Relaxed structures: Sr2HfSnO6

In Sr2HfSnO6, every Sn atom was replaced by Ge, Zr or Pb. Each began in the structure of Sr2HfSnO6, and the atoms and the lattice relaxed within its symmetry.

Sr2HfSnO6 (Fm-3m), unstable to distortion according to a learned potential, relaxed in revPBE (VASP):
{"group": "Fm-3m", "cell": {"a": 8.296}, "sites": [["Hf", "4a", 0, 0, 0], ["O", "24e", 0, 0, 0.2498], ["Sn", "4b", 0, 0, 0.5], ["Sr", "8c", 0.25, 0.25, 0.25]]}

Sr2HfSnO6 (Fm-3m), unstable to distortion according to a learned potential, relaxed in r2SCAN+rVV10 (our DFT code):
{"group": "Fm-3m", "cell": {"a": 8.153}, "sites": [["Hf", "4a", 0, 0, 0], ["O", "24e", 0, 0, 0.251], ["Sn", "4b", 0, 0, 0.5], ["Sr", "8c", 0.25, 0.25, 0.25]]}

Sr2HfGeO6 (Fm-3m), relaxed in r2SCAN (our DFT code):
{"group": "Fm-3m", "cell": {"a": 7.898}, "sites": [["Ge", "4b", 0, 0, 0.5], ["Hf", "4a", 0, 0, 0], ["O", "24e", 0, 0, 0.2603], ["Sr", "8c", 0.25, 0.25, 0.25]]}

Sr2HfGeO6 (Fm-3m), relaxed in revPBE (VASP):
{"group": "Fm-3m", "cell": {"a": 8.019}, "sites": [["Ge", "4b", 0, 0, 0.5], ["Hf", "4a", 0, 0, 0], ["O", "24e", 0, 0, 0.2589], ["Sr", "8c", 0.25, 0.25, 0.25]]}

Sr2HfGeO6 (Fm-3m), relaxed in r2SCAN+rVV10 (our DFT code):
{"group": "Fm-3m", "cell": {"a": 7.877}, "sites": [["Ge", "4b", 0, 0, 0.5], ["Hf", "4a", 0, 0, 0], ["O", "24e", 0, 0, 0.2603], ["Sr", "8c", 0.25, 0.25, 0.25]]}

Sr2HfZrO6 (Fm-3m), unstable to distortion according to a learned potential, relaxed in revPBE (VASP):
{"group": "Fm-3m", "cell": {"a": 8.361}, "sites": [["Hf", "4a", 0, 0, 0], ["O", "24e", 0, 0, 0.2489], ["Sr", "8c", 0.25, 0.25, 0.25], ["Zr", "4b", 0, 0, 0.5]]}

Sr2HfPbO6 (Fm-3m), unstable to distortion according to a learned potential, relaxed in revPBE (VASP):
{"group": "Fm-3m", "cell": {"a": 8.465}, "sites": [["Hf", "4a", 0, 0, 0], ["O", "24e", 0, 0, 0.2443], ["Pb", "4b", 0, 0, 0.5], ["Sr", "8c", 0.25, 0.25, 0.25]]}

Sr2HfPbO6 (Fm-3m), unstable to distortion according to a learned potential, relaxed in r2SCAN+rVV10 (our DFT code):
{"group": "Fm-3m", "cell": {"a": 8.313}, "sites": [["Hf", "4a", 0, 0, 0], ["O", "24e", 0, 0, 0.2456], ["Pb", "4b", 0, 0, 0.5], ["Sr", "8c", 0.25, 0.25, 0.25]]}

Sr2HfGeO6 (Fm-3m), held on the lattice of Sr2HfSnO6, relaxed in r2SCAN (our DFT code):
{"group": "Fm-3m", "cell": {"a": 8.175}, "sites": [["Ge", "4b", 0, 0, 0.5], ["Hf", "4a", 0, 0, 0], ["O", "24e", 0, 0, 0.2595], ["Sr", "8c", 0.25, 0.25, 0.25]]}

Sr2HfGeO6 (Fm-3m), held on the lattice of Sr2HfSnO6, relaxed in revPBE (VASP):
{"group": "Fm-3m", "cell": {"a": 8.297}, "sites": [["Ge", "4b", 0, 0, 0.5], ["Hf", "4a", 0, 0, 0], ["O", "24e", 0, 0, 0.2577], ["Sr", "8c", 0.25, 0.25, 0.25]]}

Sr2HfGeO6 (Fm-3m), held on the lattice of Sr2HfSnO6, relaxed in r2SCAN+rVV10 (our DFT code):
{"group": "Fm-3m", "cell": {"a": 8.153}, "sites": [["Ge", "4b", 0, 0, 0.5], ["Hf", "4a", 0, 0, 0], ["O", "24e", 0, 0, 0.2596], ["Sr", "8c", 0.25, 0.25, 0.25]]}
